Relaxed structures: MnZn

Biaxial strain was applied to MnZn in the (001) plane. Positive strain is tensile. The atoms and the rest of the lattice relaxed, so that the only stress is the imposed one.

MnZn (Pm-3m), -1.6% biaxial strain in the (001) plane, spin-polarized, relaxed in PBE:
{"group": "P4/mmm", "cell": {"a": 2.974, "c": 3.124}, "sites": [["Mn", "1a", 0, 0, 0], ["Zn", "1d", 0.5, 0.5, 0.5]]}

MnZn (Pm-3m), -0.8% biaxial strain in the (001) plane, spin-polarized, relaxed in PBE:
{"group": "P4/mmm", "cell": {"a": 2.998, "c": 3.072}, "sites": [["Mn", "1a", 0, 0, 0], ["Zn", "1d", 0.5, 0.5, 0.5]]}

MnZn (Pm-3m), +0.8% biaxial strain in the (001) plane, spin-polarized, relaxed in PBE:
{"group": "P4/mmm", "cell": {"a": 3.047, "c": 2.976}, "sites": [["Mn", "1a", 0, 0, 0], ["Zn", "1d", 0.5, 0.5, 0.5]]}

MnZn (Pm-3m), +1.6% biaxial strain in the (001) plane, spin-polarized, relaxed in PBE:
{"group": "P4/mmm", "cell": {"a": 3.071, "c": 2.935}, "sites": [["Mn", "1a", 0, 0, 0], ["Zn", "1d", 0.5, 0.5, 0.5]]}

MnZn (Pm-3m), +1.6% biaxial strain in the (001) plane, other dimensions held, spin-polarized, relaxed in PBE:
{"group": "P4/mmm", "cell": {"a": 3.071, "c": 3.022}, "sites": [["Mn", "1a", 0, 0, 0], ["Zn", "1d", 0.5, 0.5, 0.5]]}
